Crystal record: Cd2Hg2Cl3I5 (Pmm2)

The starting structure is that of HgI2 (P4_2/nmc), with 1/2 of the Hg replaced by Cd and 3/8 of the I replaced by Cl in one ordered arrangement.

Method
VASP relaxed the cell in PBE+D3(BJ), with PBE PAW potentials (Cl, Cd, I, Hg), a 450 eV cutoff, Gaussian smearing of 0.02 eV. That geometry also served for the hybrid HSE06@PBE (GPAW). A copy was also relaxed with the machine-learned potential PET-OMAD-S+D3(BJ).

Computing times, on virtual CPUs of a shared server
Method | k-points | One run
PBE+D3(BJ) (VASP) | 6×6×1 | not given
rSCAN (VASP) | 6×6×1 | not given
HSE06@PBE (GPAW) | 3×3×1 | 2.2 min on 4 CPUs
PET-OMAD-S+D3(BJ) | n/a | under 1 s on 1 CPU
One run is the wall time to compute the 12-atom cell from scratch, at fixed geometry with those k-points, plus any analysis of its bands, orbitals and charges, which differs between methods.

Spin-orbit coupling is left out of the properties listed below, though the crystal holds Hg and I. The formation energy's elemental references include the I2 molecule.

Structure
The crystal is orthorhombic (Pmm2). Its primitive cell in fractional coordinates:
a, b, c = 4.309, 4.388, 22.401 Å; α, β, γ = 90°, 90°, 90°
Cl 0 0.5 0.6893
Cl 0.5 0 0.8031
Cl 0.5 0 0.3275
Cd 0 0 0.7446
Cd 0.5 0.5 0.5092
I 0 0.5 0.9056
I 0.5 0 0.5877
I 0 0.5 0.4294
I 0 0.5 0.1855
I 0.5 0 0.0671
Hg 0.5 0.5 0.9868
Hg 0 0 0.264

Stability
At 0 K, PET-OMAD-S+D3(BJ) finds a vibration that is very soft or unstable.

Properties
Property | Method and value
Band gap (eV) | PBE+D3(BJ) gives 1.20, HSE06@PBE gives 2.11
Formation energy (eV/atom) | PBE+D3(BJ) gives −0.769, PET-OMAD-S+D3(BJ) gives −0.776
Volume per atom (Å³) | PBE+D3(BJ) gives 35.30, PET-OMAD-S+D3(BJ) gives 32.10
Harmonic-mean electron mass (m_e) | PBE+D3(BJ) gives 0.256

In PBE+D3(BJ) the gap is direct; the valence edge is mainly I p; the conduction edge is mainly Hg s and I p.